Computed properties of Pt4PbBi2Sb (Pmm2)

The starting structure is that of Pt2BiSb (P-6m2), with half of the Sb replaced by Pb in one ordered arrangement.

We optimised the atoms and lattice with plane-wave PBE in VASP, keeping the symmetry. For comparison we relaxed it with the machine-learned potential SevenNet-l3i5.

Computing times, on virtual CPUs of a shared server
Method | k-points | One run
PBE (VASP) | 9×7×5 | 3.2 min on 2 CPUs
SevenNet-l3i5 | n/a | under 1 s on 1 CPU
One run is the wall time to compute the 8-atom cell from scratch, at fixed geometry with those k-points, plus any analysis of its bands, orbitals and charges, which differs between methods.

The density of states is a broadened average over interpolated bands, and can be 20% or more from the value at the Fermi level itself.

Property | Method and value
Formation energy (eV/atom) | PBE gives −0.296, SevenNet-l3i5 gives −0.319
Volume per atom (Å³) | PBE gives 23.00, SevenNet-l3i5 gives 23.01
Bulk modulus (GPa) | SevenNet-l3i5 gives 100
Density of states at E_F (states/eV per atom) | PBE gives 0.45

It has no band gap in PBE.

At 0 K, SevenNet-l3i5 finds no imaginary vibration in a supercell of 32 atoms.

data_Pt4PbBi2Sb
_symmetry_space_group_name_H-M 'Pmm2'
_symmetry_Int_Tables_number 25
_cell_length_a 4.365
_cell_length_b 5.567
_cell_length_c 7.573
_cell_angle_alpha 90
_cell_angle_beta 90
_cell_angle_gamma 90
loop_
_atom_site_label
_atom_site_fract_x
_atom_site_fract_y
_atom_site_fract_z
Sb1 0 0.5 0.0022
Pt1 0.5 0.2528 0.1569
Pt2 0 0.2534 0.6772
Pb1 0.5 0.5 0.4972
Bi1 0 0 0.3348
Bi2 0.5 0 0.8309